Relaxed structures: MgRh5

Hydrostatic pressure was applied to MgRh5. The atoms and the lattice relaxed at each pressure.

MgRh5 (R32), relaxed in LDA (VASP):
{"group": "R32", "cell": {"a": 4.668, "c": 12.9}, "sites": [["Mg", "3a", 0, 0, 0], ["Rh", "6c", 0, 0, 0.3295], ["Rh", "9e", 0, 0.3304, 0.5]]}

MgRh5 (R32), relaxed in r2SCAN+D3(BJ) (our DFT code):
{"group": "R32", "cell": {"a": 4.702, "c": 12.987}, "sites": [["Mg", "3a", 0, 0, 0], ["Rh", "6c", 0, 0, 0.3295], ["Rh", "9e", 0, 0.3319, 0.5]]}

MgRh5 (R32), relaxed in SCAN+rVV10 (VASP):
{"group": "R32", "cell": {"a": 4.69, "c": 12.963}, "sites": [["Mg", "3a", 0, 0, 0], ["Rh", "6c", 0, 0, 0.3298], ["Rh", "9e", 0, 0.3332, 0.5]]}

MgRh5 (R32), relaxed in HISS (our DFT code):
{"group": "R32", "cell": {"a": 4.695, "c": 12.921}, "sites": [["Mg", "3a", 0, 0, 0], ["Rh", "6c", 0, 0, 0.3278], ["Rh", "9e", 0, 0.3335, 0.5]]}

MgRh5 (R32), at 3 GPa, relaxed in r2SCAN (our DFT code):
{"group": "R32", "cell": {"a": 4.705, "c": 12.994}, "sites": [["Mg", "3a", 0, 0, 0], ["Rh", "6c", 0, 0, 0.3295], ["Rh", "9e", 0, 0.3318, 0.5]]}

MgRh5 (R32), at 3 GPa, relaxed in PBEsol (our DFT code):
{"group": "R32", "cell": {"a": 4.681, "c": 12.948}, "sites": [["Mg", "3a", 0, 0, 0], ["Rh", "6c", 0, 0, 0.3297], ["Rh", "9e", 0, 0.3307, 0.5]]}

MgRh5 (R32), at 3 GPa, relaxed in r2SCAN+D3(BJ) (our DFT code):
{"group": "R32", "cell": {"a": 4.682, "c": 12.939}, "sites": [["Mg", "3a", 0, 0, 0], ["Rh", "6c", 0, 0, 0.3297], ["Rh", "9e", 0, 0.3322, 0.5]]}

MgRh5 (R32), at 3 GPa, relaxed in SCAN+rVV10 (VASP):
{"group": "R32", "cell": {"a": 4.672, "c": 12.915}, "sites": [["Mg", "3a", 0, 0, 0], ["Rh", "6c", 0, 0, 0.3298], ["Rh", "9e", 0, 0.3331, 0.5]]}

MgRh5 (R32), at 3 GPa, relaxed in HSE06 (our DFT code):
{"group": "R32", "cell": {"a": 4.686, "c": 12.917}, "sites": [["Mg", "3a", 0, 0, 0], ["Rh", "6c", 0, 0, 0.3291], ["Rh", "9e", 0, 0.3357, 0.5]]}

MgRh5 (R32), at 6 GPa, relaxed in r2SCAN (our DFT code):
{"group": "R32", "cell": {"a": 4.685, "c": 12.947}, "sites": [["Mg", "3a", 0, 0, 0], ["Rh", "6c", 0, 0, 0.3297], ["Rh", "9e", 0, 0.3322, 0.5]]}

MgRh5 (R32), at 6 GPa, relaxed in PBEsol (our DFT code):
{"group": "R32", "cell": {"a": 4.662, "c": 12.899}, "sites": [["Mg", "3a", 0, 0, 0], ["Rh", "6c", 0, 0, 0.3299], ["Rh", "9e", 0, 0.3311, 0.5]]}

MgRh5 (R32), at 6 GPa, relaxed in r2SCAN+D3(BJ) (our DFT code):
{"group": "R32", "cell": {"a": 4.663, "c": 12.891}, "sites": [["Mg", "3a", 0, 0, 0], ["Rh", "6c", 0, 0, 0.3298], ["Rh", "9e", 0, 0.3325, 0.5]]}

MgRh5 (R32), at 6 GPa, relaxed in SCAN+rVV10 (VASP):
{"group": "R32", "cell": {"a": 4.654, "c": 12.87}, "sites": [["Mg", "3a", 0, 0, 0], ["Rh", "6c", 0, 0, 0.3299], ["Rh", "9e", 0, 0.3329, 0.5]]}

MgRh5 (R32), at 6 GPa, relaxed in HSE06 (our DFT code):
{"group": "R32", "cell": {"a": 4.665, "c": 12.874}, "sites": [["Mg", "3a", 0, 0, 0], ["Rh", "6c", 0, 0, 0.3292], ["Rh", "9e", 0, 0.3354, 0.5]]}

MgRh5 (R32), at 12 GPa, relaxed in r2SCAN (our DFT code):
{"group": "R32", "cell": {"a": 4.649, "c": 12.856}, "sites": [["Mg", "3a", 0, 0, 0], ["Rh", "6c", 0, 0, 0.33], ["Rh", "9e", 0, 0.3328, 0.5]]}

MgRh5 (R32), at 12 GPa, relaxed in PBEsol (our DFT code):
{"group": "R32", "cell": {"a": 4.627, "c": 12.814}, "sites": [["Mg", "3a", 0, 0, 0], ["Rh", "6c", 0, 0, 0.3301], ["Rh", "9e", 0, 0.3317, 0.5]]}

MgRh5 (R32), at 12 GPa, relaxed in LDA (VASP):
{"group": "R32", "cell": {"a": 4.599, "c": 12.731}, "sites": [["Mg", "3a", 0, 0, 0], ["Rh", "6c", 0, 0, 0.3301], ["Rh", "9e", 0, 0.3317, 0.5]]}

MgRh5 (R32), at 12 GPa, relaxed in r2SCAN+D3(BJ) (our DFT code):
{"group": "R32", "cell": {"a": 4.628, "c": 12.804}, "sites": [["Mg", "3a", 0, 0, 0], ["Rh", "6c", 0, 0, 0.3301], ["Rh", "9e", 0, 0.333, 0.5]]}

MgRh5 (R32), at 12 GPa, relaxed in SCAN+rVV10 (VASP):
{"group": "R32", "cell": {"a": 4.622, "c": 12.785}, "sites": [["Mg", "3a", 0, 0, 0], ["Rh", "6c", 0, 0, 0.3299], ["Rh", "9e", 0, 0.3327, 0.5]]}

MgRh5 (R32), at 12 GPa, relaxed in HISS (our DFT code):
{"group": "R32", "cell": {"a": 4.624, "c": 12.717}, "sites": [["Mg", "3a", 0, 0, 0], ["Rh", "6c", 0, 0, 0.3304], ["Rh", "9e", 0, 0.3408, 0.5]]}

MgRh5 (R32), at 12 GPa, relaxed in HSE06 (our DFT code):
{"group": "R32", "cell": {"a": 4.631, "c": 12.782}, "sites": [["Mg", "3a", 0, 0, 0], ["Rh", "6c", 0, 0, 0.3296], ["Rh", "9e", 0, 0.3362, 0.5]]}
